Crystal record: CoNi12Ag3 (P4/mmm)

This crystal was modelled from CoNi12Cu3 (P4/mmm) by replacing Cu by Ag.

Method
The DFT code relaxed the cell in r2SCAN, with the DFT code's soft PAW datasets, plane waves to 500 eV, Gaussian smearing of 0.1 eV. A copy was also relaxed with PBEsol and the machine-learned potential PET-OMat-S.

Computing times, on virtual CPUs of a shared AMD EPYC server
Method | k-points | One run
r2SCAN | 9×9×2 | 81 s on 2 CPUs
PBEsol | 9×9×2 | 89 s on 1 CPU
HSE06 | 9×9×2 | 3.2 min on 16 CPUs
PET-OMat-S | n/a | under 1 s on 1 CPU
One run is the wall time to compute the 16-atom cell from scratch, at fixed geometry with those k-points, plus any analysis of its bands, orbitals and charges, which differs between methods.

r2SCAN tends to overstate a metal's moments. The density of states is a broadened average over interpolated bands, and can be 20% or more from the value at the Fermi level itself. The spins were started parallel, and another order may lie lower.

Structure
The crystal is tetragonal (P4/mmm). Its primitive cell in fractional coordinates:
a, b, c = 3.624, 3.624, 14.318 Å; α, β, γ = 90°, 90°, 90°
Co 0 0 0
Ni 0.5 0.5 0
Ni 0.5 0.5 0.5
Ni 0.5 0.5 0.2449
Ni 0.5 0.5 0.7551
Ni 0 0.5 0.113
Ni 0 0.5 0.887
Ni 0.5 0 0.113
Ni 0.5 0 0.887
Ni 0 0.5 0.3716
Ni 0 0.5 0.6284
Ni 0.5 0 0.3716
Ni 0.5 0 0.6284
Ag 0 0 0.5
Ag 0 0 0.2428
Ag 0 0 0.7572

Stability
At 0 K, PBEsol finds no imaginary vibration at the zone centre. In r2SCAN it is unstable against its elements.

Properties
Property | r2SCAN | PBEsol | PET-OMat-S
Formation energy (eV/atom) | 0.202 | 0.173 | 0.169
Spin moment per atom (μB) | 0.59 | 0.52 | n/a
Volume per atom (Å³) | 11.75 | 11.55 | 12.01
Bulk modulus (GPa) | 185 | 200 | 174
Density of states within 0.4 eV of E_F (states/eV per atom) | 1.09 | 1.43 | n/a
Shear modulus (GPa) | 79 | 83 | 72
Debye temperature from elasticity (K) | 420 | 430 | 403

It has no band gap in r2SCAN, and the states at the Fermi level are mainly Ni d.